Orthorhombic Sr4Ag2Cu2Bi3As from first principles

Sr4Ag2Cu2Bi3As was built from Sr2AgCuAs2 (P-6m2) by replacing 75% of the As by Bi in an ordered pattern.

r2SCAN: meta-GGA DFT (VASP), gave the structure
PBEsol: plane-wave DFT (GPAW), relaxed for itself
PET-OMat-S: machine-learned potential, relaxed for itself

Computing times, on virtual CPUs of a shared Intel Xeon server
Method | k-points | One run
r2SCAN (VASP) | 7×7×7 | not given
PBEsol (GPAW) | 7×7×7 | 11 min on 8 CPUs
PET-OMat-S | n/a | under 1 s on 1 CPU
One run is the wall time to compute the 12-atom cell from scratch, at fixed geometry with those k-points, plus any analysis of its bands, orbitals and charges, which differs between methods.

The density of states is a broadened average over interpolated bands, and can be 20% or more from the value at the Fermi level itself.

Orthorhombic, Imm2 (No. 44), with a = 4.703 Å, b = 17.420 Å, c = 8.166 Å
Cu 2a (0, 0, 0.640), 2b (1/2, 0, 0.186)
Bi 4d (0, 0.2481, 0.667), 2b (0, 1/2, 0.331)
As 2a (0, 0, 0.333)
Sr 4d (0, 0.1208, 0.013), 4d (0, 0.3789, 0.991)
Ag 4d (0, 0.2574, 0.334)

At 0 K, PET-OMat-S finds it unstable, with imaginary vibration at the zone centre (down to 28i cm⁻¹). Its r2SCAN energy of mixing from Sr2AgCuAs2 and Sr2AgCuBi2 in the P-6m2 structure is +33 meV/atom.

Method | Formation energy (eV/atom) | Volume per atom (Å³) | Density of states within 0.4 eV of E_F (states/eV per atom)
r2SCAN | −0.697 | 27.87 | 0.09
PBEsol | −0.594 | 26.86 | 0.15
PET-OMat-S | −0.558 | 28.36 | n/a

It has no band gap in r2SCAN.